Trigonal MgZnSe2 from first principles

MgZnSe2 was built from MgZnO2 (P3m1; itself made from ZnO by substitution) by replacing O by Se.

Structure relaxed by PBE in the program VASP. Also run on that structure: the hybrid HSE06@PBE (GPAW). Relaxed separately: the machine-learned potential SevenNet-l3i5+D3(BJ) and r2SCAN (GPAW).

The crystal is trigonal (P3m1). Its primitive cell in POSCAR format:
MgZnSe2
1.0
4.1479 0 0
-2.074 3.5922 0
0 0 6.7899
Se Mg Zn
2 1 1
Direct
0 0 0.8859
0.6667 0.3333 0.3697
0 0 0.5016
0.6667 0.3333 0.0035

Mg has 4 Se at 2.56 to 2.61 Å; Zn has 4 Se at 2.49 to 2.52 Å.

Property | Method and value
Band gap (eV) | PBE gives 1.55, HSE06@PBE gives 2.47, r2SCAN gives 2.24
Formation energy (eV/atom) | PBE gives −0.966, SevenNet-l3i5+D3(BJ) gives −0.926, r2SCAN gives −1.141
Volume per atom (Å³) | PBE gives 25.29, SevenNet-l3i5+D3(BJ) gives 24.39, r2SCAN gives 24.49
Mean static permittivity | PBE gives 9.1
Bulk modulus (GPa) | PBE gives 50, SevenNet-l3i5+D3(BJ) gives 54
Harmonic-mean electron mass (m_e) | PBE gives 0.130
Harmonic-mean hole mass (m_e) | PBE gives 0.35
Mean electronic permittivity | PBE gives 5.87
Shear modulus (GPa) | PBE gives 20, SevenNet-l3i5+D3(BJ) gives 15
Highest TO phonon at Γ (cm⁻¹) | PBE gives 281, SevenNet-l3i5+D3(BJ) gives 290

In PBE the gap is direct; the valence edge is mainly Se p; the conduction edge is mainly Zn s and Se s.

At 0 K, PBE finds no imaginary vibration at the zone centre.

Computing times, on virtual CPUs of a shared server
Method | k-points | One run
PBE (VASP) | 8×8×5 | not given
r2SCAN (GPAW) | 8×8×5 | 2.4 min on 4 CPUs
HSE06@PBE (GPAW) | 5×5×3 | 2.2 min on 2 CPUs
SevenNet-l3i5+D3(BJ) | n/a | under 1 s on 1 CPU
One run is the wall time to compute the 4-atom cell from scratch, at fixed geometry with those k-points, plus any analysis of its bands, orbitals and charges, which differs between methods.